Relaxed structures: Li2AgIn

One point defect at a time was put into Li2AgIn: Ag-on-Li antisite (next to 4 Ag and 4 Li); Ag vacancy. The perfect cell has 32 atoms. Its lattice was held, and the atoms relaxed.

A neutral Ag-on-Li antisite (next to 4 Ag and 4 Li) in Li2AgIn (F-43m), 32-atom cell, relaxed in r2SCAN (VASP):
{"group": "F-43m", "cell": {"a": 13.065}, "sites": [["Ag", "4d", 0.25, 0.25, 0.75], ["Ag", "16e", 0.1241, 0.1241, 0.8759], ["Ag", "16e", 0.1246, 0.1246, 0.3754], ["In", "4a", 0, 0, 0], ["In", "4b", 0, 0, 0.5], ["In", "24g", 0.0006, 0.25, 0.25], ["Li", "4c", 0.25, 0.25, 0.25], ["Li", "16e", 0.1249, 0.1249, 0.1249], ["Li", "16e", 0.1265, 0.1265, 0.6265], ["Li", "24f", 0, 0, 0.2498]]}

A neutral Ag-on-Li antisite (next to 4 Ag and 4 Li) in Li2AgIn (F-43m), 32-atom cell, relaxed in PBEsol (GPAW):
{"group": "F-43m", "cell": {"a": 12.967}, "sites": [["Ag", "4d", 0.25, 0.25, 0.75], ["Ag", "16e", 0.1241, 0.1241, 0.8759], ["Ag", "16e", 0.1247, 0.1247, 0.3753], ["In", "4a", 0, 0, 0], ["In", "4b", 0, 0, 0.5], ["In", "24g", 0.0002, 0.25, 0.25], ["Li", "4c", 0.25, 0.25, 0.25], ["Li", "16e", 0.1246, 0.1246, 0.1246], ["Li", "16e", 0.1264, 0.1264, 0.6264], ["Li", "24f", 0, 0, 0.2503]]}

A neutral Ag vacancy in Li2AgIn (F-43m), 32-atom cell, relaxed in r2SCAN (VASP):
{"group": "F-43m", "cell": {"a": 13.065}, "sites": [["Ag", "4b", 0, 0, 0.5], ["Ag", "24g", 0.0004, 0.25, 0.75], ["In", "16e", 0.1239, 0.1239, 0.1239], ["In", "16e", 0.1252, 0.1252, 0.6252], ["Li", "4c", 0.25, 0.25, 0.25], ["Li", "4d", 0.25, 0.25, 0.75], ["Li", "16e", 0.1209, 0.1209, 0.8791], ["Li", "16e", 0.126, 0.126, 0.374], ["Li", "24f", 0, 0, 0.2566]]}

A neutral Ag vacancy in Li2AgIn (F-43m), 32-atom cell, relaxed in PBEsol (GPAW):
{"group": "F-43m", "cell": {"a": 12.967}, "sites": [["Ag", "4b", 0, 0, 0.5], ["Ag", "24g", 0.0002, 0.25, 0.75], ["In", "16e", 0.1233, 0.1233, 0.1233], ["In", "16e", 0.1253, 0.1253, 0.6253], ["Li", "4c", 0.25, 0.25, 0.25], ["Li", "4d", 0.25, 0.25, 0.75], ["Li", "16e", 0.1211, 0.1211, 0.8789], ["Li", "16e", 0.1253, 0.1253, 0.3747], ["Li", "24f", 0, 0, 0.2565]]}
